Relaxed structures: IrCo2Al

A uniaxial stress strained IrCo2Al along [100]. Positive strain is tensile. Indices refer to the conventional cell of the ordered crystal (Immm). The atoms and the rest of the lattice relaxed, so that the only stress is the imposed one.

IrCo2Al (Immm), -0.5% uniaxial strain along [100], spin-polarized, relaxed in PBEsol (VASP):
{"group": "Immm", "cell": {"a": 2.818, "b": 4.105, "c": 8.343}, "sites": [["Al", "2d", 0, 0.5, 0], ["Co", "4i", 0, 0, 0.2585], ["Ir", "2b", 0, 0.5, 0.5]]}

IrCo2Al (Immm), -1% uniaxial strain along [100], spin-polarized, relaxed in PBEsol (VASP):
{"group": "Immm", "cell": {"a": 2.804, "b": 4.113, "c": 8.355}, "sites": [["Al", "2d", 0, 0.5, 0], ["Co", "4i", 0, 0, 0.2586], ["Ir", "2b", 0, 0.5, 0.5]]}

IrCo2Al (Immm), -1.5% uniaxial strain along [100], spin-polarized, relaxed in PBEsol (VASP):
{"group": "Immm", "cell": {"a": 2.79, "b": 4.121, "c": 8.367}, "sites": [["Al", "2d", 0, 0.5, 0], ["Co", "4i", 0, 0, 0.2586], ["Ir", "2b", 0, 0.5, 0.5]]}

IrCo2Al (Immm), -1.5% uniaxial strain along [100], other dimensions held, spin-polarized, relaxed in PBEsol (VASP):
{"group": "Immm", "cell": {"a": 2.79, "b": 4.096, "c": 8.332}, "sites": [["Al", "2d", 0, 0.5, 0], ["Co", "4i", 0, 0, 0.2589], ["Ir", "2b", 0, 0.5, 0.5]]}
